Relaxed structures: Li2ZnGeO4

Films of Li2ZnGeO4 with (010) faces were cut to different thicknesses. Each has the bulk's composition, and bare surfaces. Indices refer to the conventional cell of the ordered crystal (C2/m). The in-plane lattice was held at the bulk's, and all atoms relaxed.

The (010) surface of Li2ZnGeO4 (C2/m), 4.4 Å film, relaxed in PBEsol (VASP):
24
Lattice="5.1387 0.0008 0 -1.9364 9.5599 0 0 0 15.91" pbc="T T F"
O 2.747 3.901 6.279
O 0.455 5.66 6.279
Zn 2.569 0 6.592
O 4.168 0.988 6.611
Li 0.47 2.176 6.578
Ge -0.968 4.78 6.625
Li 2.733 7.385 6.578
O -0.966 8.572 6.611
Ge 0 0 7.955
O 1.451 1.311 7.955
Li 3.243 2.22 7.955
O -0.176 3.642 7.955
Zn 1.601 4.78 7.955
O 3.378 5.919 7.955
Li -0.041 7.341 7.955
O 1.752 8.249 7.955
Zn 2.569 0 9.318
O 4.168 0.988 9.299
Li 0.47 2.176 9.332
Ge -0.968 4.78 9.285
Li 2.733 7.385 9.332
O -0.966 8.572 9.299
O 2.747 3.901 9.631
O 0.455 5.66 9.631

The (010) surface of Li2ZnGeO4 (C2/m), 5.8 Å film, relaxed in PBEsol (VASP):
32
Lattice="5.1387 0.0008 0 -1.9364 9.5599 0 0 0 17.365" pbc="T T F"
O 2.805 3.817 6.247
O 0.397 5.744 6.247
O 4.177 1.063 6.638
O -0.975 8.497 6.638
Zn 2.569 0 6.699
Li 0.516 2.293 6.69
Ge -0.968 4.78 6.714
Li 2.686 7.268 6.69
Zn 1.601 4.78 7.677
Ge 0 0 7.777
Li 3.258 2.384 7.836
Li -0.055 7.177 7.836
O -0.108 3.69 7.925
O 3.31 5.871 7.925
O 1.457 1.179 7.988
O 1.746 8.381 7.988
O 4.279 1.091 9.44
O 2.714 3.601 9.377
O 0.488 5.959 9.377
O -1.076 8.47 9.44
Li 0.913 2.397 9.529
Li 2.29 7.164 9.529
Ge -0.968 4.78 9.588
Zn 2.569 0 9.688
Ge 0 0 10.651
Li 3.655 2.488 10.675
O -0.006 3.717 10.727
Zn 1.601 4.78 10.666
O 3.209 5.843 10.727
Li -0.452 7.073 10.675
O 1.365 0.964 11.118
O 1.837 8.596 11.118

The (010) surface of Li2ZnGeO4 (C2/m), 7.3 Å film, relaxed in PBEsol (VASP):
40
Lattice="5.1387 0.0008 0 -1.9364 9.5599 0 0 0 18.82" pbc="T T F"
O 2.764 3.894 6.248
O 0.439 5.667 6.248
Zn 2.569 0 6.623
Li 0.494 2.241 6.641
Li 2.709 7.32 6.641
O 4.181 1.046 6.661
Ge -0.968 4.78 6.678
O -0.979 8.515 6.661
Zn 1.601 4.78 7.814
Ge 0 0 7.886
O 1.495 1.236 7.916
Li 3.229 2.329 7.88
Li -0.027 7.232 7.88
O 1.708 8.324 7.916
O -0.195 3.661 7.978
O 3.397 5.9 7.978
Zn 2.569 0 9.41
O 4.322 0.988 9.41
Li 0.783 2.315 9.41
O 2.632 3.752 9.41
Ge -0.968 4.78 9.41
O 0.571 5.808 9.41
Li 2.419 7.246 9.41
O -1.119 8.573 9.41
O -0.195 3.661 10.842
O 3.397 5.9 10.842
Ge 0 0 10.934
O 1.495 1.236 10.904
Li 3.229 2.329 10.94
Li -0.027 7.232 10.94
O 1.708 8.324 10.904
Zn 1.601 4.78 11.006
Ge -0.968 4.78 12.142
Zn 2.569 0 12.197
O 4.181 1.046 12.159
Li 0.494 2.241 12.179
Li 2.709 7.32 12.179
O -0.979 8.515 12.159
O 2.764 3.894 12.572
O 0.439 5.667 12.572
